Relaxed structures: Mn3Rh2Se8

In Mn3Rh2Se8, a fraction x of the Rh atoms was replaced by Ir. Every composition used one cell of 13 atoms with 2 of these sites, and the atoms and the lattice relaxed.

Mn3Rh2Se8 (C2/m), spin-polarized, not the ground state, relaxed in PBEsol:
{"group": "C2/m", "cell": {"a": 12.487, "b": 7.162, "c": 6.336, "beta": 109.23}, "sites": [["Mn", "2a", 0, 0, 0], ["Mn", "4h", 0, 0.2541, 0.5], ["Rh", "4i", 0.2481, 0.5, 0.4863], ["Se", "4i", 0.1168, 0, 0.729], ["Se", "4i", 0.1224, 0.5, 0.7218], ["Se", "8j", 0.1274, 0.2405, 0.2771]]}

Mn3Rh2Se8 (C2/m), spin-polarized, not the ground state, relaxed in HSE06:
{"group": "C2/m", "cell": {"a": 12.633, "b": 7.313, "c": 6.668, "beta": 109.37}, "sites": [["Mn", "2a", 0, 0, 0], ["Mn", "4h", 0, 0.2487, 0.5], ["Rh", "4i", 0.2484, 0.5, 0.4851], ["Se", "4i", 0.119, 0, 0.7256], ["Se", "4i", 0.1239, 0.5, 0.7053], ["Se", "8j", 0.1311, 0.2376, 0.2888]]}

Mn3Rh2Se8 (C2/m), spin-polarized, not the ground state, relaxed in HISS:
{"group": "C2/m", "cell": {"a": 12.624, "b": 7.343, "c": 6.666, "beta": 109.58}, "sites": [["Mn", "2a", 0, 0, 0], ["Mn", "4h", 0, 0.2466, 0.5], ["Rh", "4i", 0.2479, 0.5, 0.4854], ["Se", "4i", 0.1213, 0, 0.7282], ["Se", "4i", 0.1238, 0.5, 0.704], ["Se", "8j", 0.1318, 0.2371, 0.2888]]}

Mn3IrRhSe8 (Cm), spin-polarized, not the ground state, relaxed in HSE06:
{"group": "Cm", "cell": {"a": 12.664, "b": 7.345, "c": 6.664, "beta": 109.47}, "sites": [["Ir", "2a", 0.2478, 0.5, 0.4838], ["Mn", "2a", 0.0008, 0, 0.9971], ["Mn", "4b", 0.4996, 0.2513, 0.5], ["Rh", "2a", 0.2518, 0, 0.5157], ["Se", "2a", 0.119, 0, 0.7253], ["Se", "2a", 0.1238, 0.5, 0.7048], ["Se", "2a", 0.3759, 0, 0.295], ["Se", "2a", 0.3807, 0.5, 0.2743], ["Se", "4b", 0.1319, 0.237, 0.2905], ["Se", "4b", 0.3686, 0.2627, 0.7115]]}

Mn3IrRhSe8 (Cm), spin-polarized, not the ground state, relaxed in HISS:
{"group": "Cm", "cell": {"a": 12.66, "b": 7.377, "c": 6.657, "beta": 109.78}, "sites": [["Ir", "2a", 0.2473, 0.5, 0.4847], ["Mn", "2a", 0.0013, 0, 0.9977], ["Mn", "4b", 0.4995, 0.2536, 0.4995], ["Rh", "2a", 0.2524, 0, 0.5159], ["Se", "2a", 0.1213, 0, 0.728], ["Se", "2a", 0.1239, 0.5, 0.7034], ["Se", "2a", 0.3757, 0, 0.2963], ["Se", "2a", 0.3777, 0.5, 0.2711], ["Se", "4b", 0.1327, 0.2366, 0.2903], ["Se", "4b", 0.368, 0.2633, 0.7116]]}

Mn3Ir2Se8 (C2/m), spin-polarized, not the ground state, relaxed in PBEsol:
{"group": "C2/m", "cell": {"a": 12.38, "b": 7.248, "c": 6.274, "beta": 107.43}, "sites": [["Ir", "4i", 0.2408, 0.5, 0.4932], ["Mn", "2a", 0, 0, 0], ["Mn", "4h", 0, 0.2563, 0.5], ["Se", "4i", 0.1129, 0.5, 0.7339], ["Se", "4i", 0.1171, 0, 0.718], ["Se", "8j", 0.1332, 0.2355, 0.2757]]}

Mn3Ir2Se8 (C2/m), spin-polarized, not the ground state, relaxed in HSE06:
{"group": "C2/m", "cell": {"a": 12.685, "b": 7.385, "c": 6.654, "beta": 109.55}, "sites": [["Ir", "4i", 0.2476, 0.5, 0.4832], ["Mn", "2a", 0, 0, 0], ["Mn", "4h", 0, 0.2487, 0.5], ["Se", "4i", 0.1192, 0, 0.7257], ["Se", "4i", 0.124, 0.5, 0.7045], ["Se", "8j", 0.1327, 0.2368, 0.29]]}

Mn3Ir2Se8 (C2/m), spin-polarized, not the ground state, relaxed in HISS:
{"group": "C2/m", "cell": {"a": 12.678, "b": 7.412, "c": 6.648, "beta": 109.85}, "sites": [["Ir", "4i", 0.2471, 0.5, 0.4835], ["Mn", "2a", 0, 0, 0], ["Mn", "4h", 0, 0.2466, 0.5], ["Se", "4i", 0.1217, 0, 0.7283], ["Se", "4i", 0.1241, 0.5, 0.7032], ["Se", "8j", 0.1334, 0.2363, 0.2899]]}
